Relaxed structures: TiBr3

In TiBr3, one Ti atom in 6 was replaced by Sn or Hf. All runs used one cell of 24 atoms, in which the atoms and the lattice relaxed.

TiBr3 (P63/mcm), spin-polarized, relaxed in PBE+D3(BJ) (VASP):
{"group": "P6_3/mcm", "cell": {"a": 6.556, "c": 5.886}, "sites": [["Br", "6g", 0, 0.3193, 0.25], ["Ti", "2b", 0, 0, 0]]}

Sn substituting for Ti in TiBr3 (P63/mcm), 1 in 6, spin-polarized, relaxed in PBE+D3(BJ) (VASP):
{"group": "R-3m", "cell": {"a": 11.461, "c": 18.905}, "sites": [["Br", "18h", 0.1043, 0.2087, 0.8925], ["Br", "18h", 0.1047, 0.2093, 0.5789], ["Br", "18h", 0.1053, 0.2106, 0.2637], ["Sn", "3a", 0, 0, 0], ["Ti", "3b", 0, 0, 0.5], ["Ti", "6c", 0, 0, 0.1866], ["Ti", "6c", 0, 0, 0.3401]]}

Hf substituting for Ti in TiBr3 (P63/mcm), 1 in 6, spin-polarized, relaxed in PBE+D3(BJ) (VASP):
{"group": "R-3m", "cell": {"a": 11.392, "c": 17.978}, "sites": [["Br", "18h", 0.1051, 0.2102, 0.5843], ["Br", "18h", 0.1068, 0.2137, 0.9135], ["Br", "18h", 0.1076, 0.2152, 0.2512], ["Hf", "3a", 0, 0, 0], ["Ti", "3b", 0, 0, 0.5], ["Ti", "6c", 0, 0, 0.1748], ["Ti", "6c", 0, 0, 0.3296]]}
